Computed properties of C2Ge5Si5 (Pm)

C2Ge5Si5 was derived from Sn2Ge5Si5 (Pm; itself made from Ge by substitution) by replacing Sn by C.

How was it computed?
PBEsol: plane-wave DFT (VASP), gave the structure
MACE-MPA-0: machine-learned potential, relaxed for itself

Computing times, on virtual CPUs of a shared server
Method | k-points | One run
PBEsol (VASP) | 4×6×3 | 3.8 min on 1 CPU
r2SCAN+rVV10 (VASP) | 4×6×3 | 5 min on 1 CPU
PBE0 (VASP) | 2×4×2 | 17 min on 2 CPUs
MACE-MPA-0 | n/a | under 1 s on 1 CPU
One run is the wall time to compute the 12-atom cell from scratch, at fixed geometry with those k-points, plus any analysis of its bands, orbitals and charges, which differs between methods.

The formation energy's elemental references include diamond-cubic C.

Where are the atoms?
The crystal is monoclinic (Pm). Its primitive cell in fractional coordinates:
a, b, c = 6.327, 3.625, 9.177 Å; α, β, γ = 90°, 90.07°, 90°
Si 0.3294 0 0.636
Si 0.9914 0 0.264
Si 0.8352 0.5 0.6339
Si 0.6667 0 0.3699
Si 0.5062 0.5 0.2675
Ge 0.0004 0 0.0069
Ge 0.8317 0.5 0.8927
Ge 0.5031 0.5 0.0096
Ge 0.3335 0 0.8958
Ge 0.1675 0.5 0.363
C 0.1644 0.5 0.5826
C 0.6705 0 0.5781

What does the calculation predict?
Method | Formation energy (eV/atom) | Volume per atom (Å³) | Bulk modulus (GPa)
PBEsol | 0.360 | 17.54 | n/a
MACE-MPA-0 | 0.307 | 17.94 | 86

It has no band gap in PBEsol. The tight-binding model GFN1-xTB disagrees on the volume per atom, giving 19.59 Å³.

What is known of its stability?
At 0 K, MACE-MPA-0 finds no imaginary vibration in a supercell of 48 atoms. In PBEsol it is unstable against its elements.